Computed properties of AgAu2AsS4 (I-42m)

AgAu2AsS4 was derived from AgCu2AsS4 (I-42m) by replacing Cu by Au.

The geometry is from r2SCAN (our DFT code, 500 eV cutoff) under symmetry constraints. Single-point runs followed with the hybrid HSE06 (our DFT code) and the hybrid HISS+SOC (our DFT code). Values from PBEsol (our DFT code) follow a separate relaxation.

Computing times, on virtual CPUs of a shared AMD EPYC server
Method | k-points | One run
r2SCAN (our DFT code) | 6×6×6 | 59 s on 1 CPU
PBEsol (our DFT code) | 6×6×6 | 45 s on 1 CPU
HLE17 (VASP) | 6×6×6 | not given
HSE06 (our DFT code) | 3×3×3 | 47 s on 1 CPU
HISS+SOC (our DFT code) | 3×3×3 | 3.9 min on 2 CPUs
One run is the wall time to compute the 8-atom cell from scratch, at fixed geometry with those k-points, plus any analysis of its bands, orbitals and charges, which differs between methods.

A machine-learned potential finds that this structure, once disturbed, distorts and gains at least 54 meV per atom. The formation energy's elemental references include the S8 molecule. HISS is a doubly range-separated hybrid on PBE, with exact exchange only at middle range.

The crystal is tetragonal (I-42m). Its primitive cell in POSCAR format:
AgAu2AsS4
1.0
-2.866 2.866 5.439
2.866 -2.866 5.439
2.866 2.866 -5.439
S Au As Ag
4 2 1 1
Direct
0.1562 0.6063 0
0.3937 0.3937 0.5498
0.6063 0.1562 0
0.8438 0.8438 0.4502
0.25 0.75 0.5
0.75 0.25 0.5
0.5 0.5 0
0 0 0

Ag has 4 S at 2.58 Å; As has 4 S at 2.24 Å; Au has 4 S at 2.49 Å.

Band gap (eV): r2SCAN gives 0.00, HSE06 gives 0.31, PBEsol gives 0.00, HISS+SOC gives 0.60
Formation energy (eV/atom): r2SCAN gives 0.002, PBEsol gives 0.037
Volume per atom (Å³): r2SCAN gives 22.34, PBEsol gives 21.70
Highest TO phonon at Γ (cm⁻¹): PBEsol gives 300

It has no band gap in r2SCAN.

At 0 K, PBEsol finds it unstable, with imaginary vibration at the zone centre (down to 34i cm⁻¹).